Relaxed structures: Al3InPAs3

One point defect at a time was put into Al3InPAs3: As vacancy (next to 3 Al and 1 In); P-on-Al antisite (next to 4 As); As-on-In antisite. The perfect cell has 32 atoms. Its lattice was held, and the atoms relaxed.

A neutral As vacancy (next to 3 Al and 1 In) in Al3InPAs3 (Amm2), 32-atom cell, spin-polarized, relaxed in PBEsol (Quantum ESPRESSO):
31
Lattice="-8.1108 0 0 4.0554 -8.0857 0 0 0 11.4404" pbc="T T T"
P -5.957 -4.086 0.002
P -2.154 -4.086 0.002
In 0 -3.954 1.305
Al -4.055 -7.86 1.378
Al -4.055 -0.116 1.428
In -4.055 -4.783 1.75
As 0 -6.133 2.833
As -4.055 -2.188 2.826
As 0 -1.78 2.871
Al -6.054 -1.933 4.242
Al -2.056 -1.933 4.242
Al -1.975 -6.018 4.277
Al 1.975 -6.018 4.277
P -2.056 -8.028 5.544
P 2.056 -8.028 5.544
As -6.086 -3.975 5.694
As -2.025 -3.975 5.694
In 0 -8.043 7.054
Al -4.055 -4.023 7.145
Al 0 -4.011 7.145
In 0 -0.01 7.129
As -4.055 -5.971 8.643
As 0 -5.959 8.614
As -4.055 -2.064 8.633
As 0 -2.117 8.712
Al -2.007 -5.982 10.04
Al 2.007 -5.982 10.04
Al -6.046 -2.111 10.104
Al -2.065 -2.111 10.104
As -2.011 -8.06 11.427
As 2.011 -8.06 11.427

A neutral P-on-Al antisite (next to 4 As) in Al3InPAs3 (Amm2), 32-atom cell, relaxed in PBEsol (Quantum ESPRESSO):
{"group": "Cmm2", "cell": {"a": 8.111, "b": 16.171, "c": 11.44}, "sites": [["Al", "2b", 0, 0.5, 0.1258], ["Al", "4e", 0, 0.2487, 0.6234], ["Al", "8f", 0.2472, 0.3779, 0.3781], ["Al", "8f", 0.248, 0.3726, 0.8764], ["As", "4c", 0.25, 0.25, 0.4989], ["As", "4d", 0.2395, 0.5, 0.9967], ["As", "4e", 0, 0.1188, 0.2587], ["As", "4e", 0, 0.1299, 0.7564], ["As", "4e", 0, 0.3686, 0.7534], ["As", "4e", 0, 0.3788, 0.2545], ["In", "2a", 0, 0, 0.6222], ["In", "2b", 0, 0.5, 0.6229], ["In", "4e", 0, 0.2479, 0.1205], ["P", "2a", 0, 0, 0.1253], ["P", "4c", 0.25, 0.25, 0.9896], ["P", "4d", 0.2494, 0.5, 0.491]]}

A neutral As-on-In antisite in Al3InPAs3 (Amm2), 32-atom cell, relaxed in PBEsol (Quantum ESPRESSO):
{"group": "Cmm2", "cell": {"a": 8.111, "b": 16.171, "c": 11.44}, "sites": [["Al", "2a", 0, 0, 0.1241], ["Al", "2b", 0, 0.5, 0.1255], ["Al", "4e", 0, 0.2495, 0.6238], ["Al", "8f", 0.249, 0.1226, 0.3772], ["Al", "8f", 0.2497, 0.3727, 0.877], ["As", "2a", 0, 0, 0.6194], ["As", "4c", 0.25, 0.25, 0.4993], ["As", "4d", 0.2495, 0.5, 0.9997], ["As", "4e", 0, 0.12, 0.2549], ["As", "4e", 0, 0.13, 0.7554], ["As", "4e", 0, 0.3692, 0.7551], ["As", "4e", 0, 0.3801, 0.2564], ["In", "2b", 0, 0.5, 0.6224], ["In", "4e", 0, 0.2502, 0.1213], ["P", "4c", 0.25, 0.25, 0.9897], ["P", "4d", 0.2486, 0, 0.4903]]}
